Relaxed structures: KInTe2

One point defect at a time was put into KInTe2: K vacancy; Te-on-In antisite; Te interstitial. The perfect cell has 32 atoms. Its lattice was held, and the atoms relaxed.

KInTe2 (I4/mcm), relaxed in r2SCAN+rVV10:
{"group": "I4/mcm", "cell": {"a": 8.601, "c": 7.328}, "sites": [["In", "4b", 0, 0.5, 0.25], ["K", "4a", 0, 0, 0.25], ["Te", "8h", 0.1769, 0.3231, 0.5]]}

A neutral K vacancy in KInTe2 (I4/mcm), 32-atom cell, spin-polarized, relaxed in r2SCAN:
{"group": "I422", "cell": {"a": 12.347, "c": 14.777}, "sites": [["In", "8g", 0.249, 0.249, 0.5], ["In", "8j", 0.2453, 0.2547, 0.75], ["K", "2a", 0, 0, 0], ["K", "4c", 0, 0.5, 0], ["K", "4d", 0, 0.5, 0.25], ["K", "4e", 0, 0, 0.2779], ["Te", "16k", 0.0749, 0.2549, 0.6232], ["Te", "16k", 0.0788, 0.2477, 0.127]]}

A neutral K vacancy in KInTe2 (I4/mcm), 32-atom cell, spin-polarized, relaxed in PBEsol:
{"group": "I422", "cell": {"a": 12.094, "c": 14.545}, "sites": [["In", "8g", 0.2492, 0.2492, 0.5], ["In", "8j", 0.2444, 0.2556, 0.75], ["K", "2a", 0, 0, 0], ["K", "4c", 0, 0.5, 0], ["K", "4d", 0, 0.5, 0.25], ["K", "4e", 0, 0, 0.2751], ["Te", "16k", 0.0698, 0.254, 0.6225], ["Te", "16k", 0.0742, 0.2471, 0.1275]]}

A neutral K vacancy in KInTe2 (I4/mcm), 32-atom cell, spin-polarized, relaxed in r2SCAN+rVV10:
{"group": "I422", "cell": {"a": 12.164, "c": 14.655}, "sites": [["In", "8g", 0.249, 0.249, 0.5], ["In", "8j", 0.2454, 0.2546, 0.75], ["K", "2a", 0, 0, 0], ["K", "4c", 0, 0.5, 0], ["K", "4d", 0, 0.5, 0.25], ["K", "4e", 0, 0, 0.273], ["Te", "16k", 0.0719, 0.2534, 0.6231], ["Te", "16k", 0.0755, 0.2476, 0.1269]]}

A neutral Te-on-In antisite in KInTe2 (I4/mcm), 32-atom cell, spin-polarized, relaxed in r2SCAN:
{"group": "I-4m2", "cell": {"a": 12.347, "c": 14.777}, "sites": [["In", "2a", 0, 0, 0], ["In", "2b", 0, 0, 0.5], ["In", "2c", 0, 0.5, 0.25], ["In", "4e", 0, 0, 0.2491], ["In", "4f", 0, 0.5, 0.0083], ["K", "8g", 0.2463, 0.2463, 0.5], ["K", "8h", 0.2473, 0.2527, 0.75], ["Te", "2d", 0, 0.5, 0.75], ["Te", "8i", 0, 0.1746, 0.6251], ["Te", "8i", 0, 0.175, 0.123], ["Te", "8i", 0, 0.3199, 0.8917], ["Te", "8i", 0, 0.3231, 0.3712]]}

A neutral Te-on-In antisite in KInTe2 (I4/mcm), 32-atom cell, spin-polarized, relaxed in PBEsol:
{"group": "I-4m2", "cell": {"a": 12.094, "c": 14.545}, "sites": [["In", "2b", 0, 0, 0.5], ["In", "2c", 0, 0.5, 0.25], ["In", "2d", 0, 0.5, 0.75], ["In", "4e", 0, 0, 0.2585], ["In", "4f", 0, 0.5, 0.0017], ["K", "8g", 0.2473, 0.2473, 0], ["K", "8h", 0.2457, 0.2543, 0.75], ["Te", "2a", 0, 0, 0], ["Te", "8i", 0, 0.182, 0.6211], ["Te", "8i", 0, 0.1844, 0.1416], ["Te", "8i", 0, 0.3191, 0.3713], ["Te", "8i", 0, 0.3204, 0.8751]]}

A neutral Te-on-In antisite in KInTe2 (I4/mcm), 32-atom cell, spin-polarized, relaxed in r2SCAN+rVV10:
{"group": "I-4m2", "cell": {"a": 12.164, "c": 14.655}, "sites": [["In", "2b", 0, 0, 0.5], ["In", "2c", 0, 0.5, 0.25], ["In", "2d", 0, 0.5, 0.75], ["In", "4e", 0, 0, 0.258], ["In", "4f", 0, 0.5, 0.0008], ["K", "8g", 0.247, 0.247, 0], ["K", "8h", 0.2462, 0.2538, 0.75], ["Te", "2a", 0, 0, 0], ["Te", "8i", 0, 0.1799, 0.6213], ["Te", "8i", 0, 0.1833, 0.1415], ["Te", "8i", 0, 0.3219, 0.3729], ["Te", "8i", 0, 0.3222, 0.875]]}

A neutral Te interstitial in KInTe2 (I4/mcm), 32-atom cell, relaxed in r2SCAN:
33
Lattice="-2.3615 0 -11.1907 4.5328 -8.7304 -5.8344 -11.4271 0 0.4782" pbc="T T T"
K 0.992 -8.643 -15.538
In -1.324 -4.096 -12.959
Te -4.548 -7.225 -12.838
K -7.032 -4.322 -12.443
Te -3.645 -2.782 -12.119
Te -9.054 -7.256 -12.011
Te -0.453 -6.135 -11.309
Te -6.884 -1.559 -10.08
In 2.146 -8.628 -10.01
K -3.594 -8.678 -9.724
In -3.895 -4.095 -9.664
K -9.279 -4.289 -9.492
In -9.212 -0.135 -9.307
Te -6.094 -5.794 -9.162
Te -1.816 -5.797 -9.019
Te -11.575 -1.625 -8.903
Te 2.137 -7.126 -7.603
Te -3.623 -2.687 -7.219
In -0.189 -8.648 -7.041
K -5.973 -0.195 -6.986
K -5.847 -8.638 -6.776
In -5.88 -4.319 -6.769
K 0.035 -4.092 -6.845
In -11.345 -0.11 -6.522
Te -8.185 -2.773 -6.291
Te -2.559 -7.308 -6.224
Te -0.045 -1.477 -4.517
Te -5.755 -5.851 -4.399
K -2.419 -4.347 -4.14
Te 1.005 -5.804 -4.031
In -8.066 -4.296 -3.925
Te -4.737 -1.389 -3.632
Te -7.979 -2.664 -1.627

A neutral Te interstitial in KInTe2 (I4/mcm), 32-atom cell, relaxed in PBEsol:
33
Lattice="-2.2913 0 -10.9893 4.4617 -8.5515 -5.7429 -11.2147 0 0.4964" pbc="T T T"
K 1.011 -8.484 -15.272
In -1.286 -3.958 -12.759
Te -4.391 -7.026 -12.58
K -6.862 -4.233 -12.213
Te -3.61 -2.651 -11.941
Te -8.873 -7.069 -11.816
Te -0.43 -6.027 -11.145
Te -6.702 -1.576 -9.881
In 2.124 -8.436 -9.84
K -3.499 -8.48 -9.546
In -3.84 -3.989 -9.504
K -9.101 -4.208 -9.313
In -9.022 -0.146 -9.108
Te -5.998 -5.733 -9.005
Te -1.746 -5.658 -8.83
Te -11.382 -1.64 -8.745
Te 2.132 -6.929 -7.448
Te -3.484 -2.615 -7.047
In -0.179 -8.468 -6.927
K -5.84 -0.215 -6.863
K 0.058 -4.003 -6.698
K -5.728 -8.466 -6.637
In -5.738 -4.253 -6.627
In -11.099 -0.113 -6.384
Te -8.036 -2.694 -6.175
Te -2.539 -7.123 -6.118
Te -0.003 -1.473 -4.397
Te -5.587 -5.795 -4.27
Te 0.98 -5.751 -3.97
K -2.354 -4.256 -4.048
In -7.89 -4.23 -3.822
Te -4.675 -1.39 -3.596
Te -7.775 -2.565 -1.556

A neutral Te interstitial in KInTe2 (I4/mcm), 32-atom cell, relaxed in r2SCAN+rVV10:
33
Lattice="-2.2967 0 -11.0634 4.4956 -8.6012 -5.7865 -11.2878 0 0.5096" pbc="T T T"
K 1.027 -8.527 -15.387
In -1.282 -4.005 -12.831
Te -4.429 -7.08 -12.668
K -6.897 -4.259 -12.291
Te -3.599 -2.695 -12.005
Te -8.912 -7.133 -11.885
Te -0.402 -6.033 -11.19
In 2.146 -8.491 -9.917
Te -6.75 -1.558 -9.939
K -3.529 -8.556 -9.608
In -3.838 -4.018 -9.564
K -9.124 -4.22 -9.362
In -9.071 -0.139 -9.163
Te -6.004 -5.747 -9.055
Te -1.772 -5.719 -8.915
Te -11.433 -1.631 -8.793
Te 2.149 -6.992 -7.517
Te -3.518 -2.634 -7.113
In -0.172 -8.512 -6.966
K -5.861 -0.186 -6.895
K 0.045 -4.042 -6.764
K -5.757 -8.516 -6.677
In -5.771 -4.267 -6.673
In -11.172 -0.115 -6.423
Te -8.072 -2.721 -6.202
Te -2.532 -7.175 -6.143
Te -0.014 -1.474 -4.453
Te -5.641 -5.801 -4.312
K -2.372 -4.274 -4.076
Te 0.989 -5.759 -3.992
In -7.948 -4.251 -3.845
Te -4.689 -1.386 -3.595
Te -7.847 -2.605 -1.565
